Hexagonal Lu3Mn3Ga2Si from first principles

The starting structure is that of Ho3Mn3Ga2Si (P-6), with Ho replaced by Lu.

We optimised the atoms and lattice with plane-wave PBEsol in VASP, keeping the symmetry. For comparison we relaxed it with the machine-learned potential PET-OMat-S.

Computing times, on virtual CPUs of a shared server
Method | k-points | One run
PBEsol (VASP) | 6×6×9 | 2.6 min on 6 CPUs
PET-OMat-S | n/a | under 1 s on 1 CPU
One run is the wall time to compute the 9-atom cell from scratch, at fixed geometry with those k-points, plus any analysis of its bands, orbitals and charges, which differs between methods.

The density of states is a broadened average over interpolated bands, and can be 20% or more from the value at the Fermi level itself. The formation energy's elemental references include antiferromagnetic fcc Mn. The spins were started parallel, and another order may lie lower.

Formation energy (eV/atom): PBEsol gives −0.374, PET-OMat-S gives −0.385
Spin moment per atom (μB): PBEsol gives 0.84
Volume per atom (Å³): PBEsol gives 17.22, PET-OMat-S gives 18.30
Bulk modulus (GPa): PET-OMat-S gives 80
Density of states at E_F (states/eV per atom): PBEsol gives 0.91

It has no band gap in PBEsol.

At 0 K, PET-OMat-S finds no imaginary vibration in a supercell of 72 atoms.

The crystal is hexagonal, P-6 (No. 174), with a = 6.673 Å, c = 4.018 Å. Its sites are Si 1a (0, 0, 0); Mn 3j (0.4339, 0.3233, 0); Ga 1f (2/3, 1/3, 1/2), 1c (1/3, 2/3, 0); Lu 3k (0.0886, 0.3300, 1/2).